Relaxed structures: BaSrZn2Ge2

One point defect at a time was put into BaSrZn2Ge2: Ba vacancy; Ge interstitial. The perfect cell has 24 atoms. Its lattice was held, and the atoms relaxed.

A neutral Ba vacancy in BaSrZn2Ge2 (P-6m2), 24-atom cell, relaxed in PBE (VASP):
{"group": "P-6m2", "cell": {"a": 8.777, "c": 9.629}, "sites": [["Ba", "3j", 0.0024, 0.5012, 0], ["Ge", "2i", "2/3", "1/3", 0.2535], ["Ge", "6n", 0.1674, 0.3349, 0.2622], ["Sr", "1b", 0, 0, 0.5], ["Sr", "3k", 0.5021, 0.0042, 0.5], ["Zn", "2h", "1/3", "2/3", 0.2695], ["Zn", "6n", 0.3275, 0.1637, 0.258]]}

A neutral Ge interstitial in BaSrZn2Ge2 (P-6m2), 24-atom cell, relaxed in PBE (VASP):
{"group": "P3m1", "cell": {"a": 8.777, "c": 9.629}, "sites": [["Ba", "1c", "2/3", "1/3", 0.0085], ["Ba", "3d", 0.1699, 0.3398, 0.0269], ["Ge", "1a", 0, 0, 0.8389], ["Ge", "1b", "1/3", "2/3", 0.2719], ["Ge", "1b", "1/3", "2/3", 0.7655], ["Ge", "3d", 0.3314, 0.1657, 0.7403], ["Ge", "3d", 0.3344, 0.1672, 0.2633], ["Sr", "1c", "2/3", "1/3", 0.5099], ["Sr", "3d", 0.182, 0.3641, 0.5027], ["Zn", "1a", 0, 0, 0.311], ["Zn", "1a", 0, 0, 0.5838], ["Zn", "3d", 0.0052, 0.5026, 0.7527], ["Zn", "3d", 0.5043, 0.0086, 0.275]]}
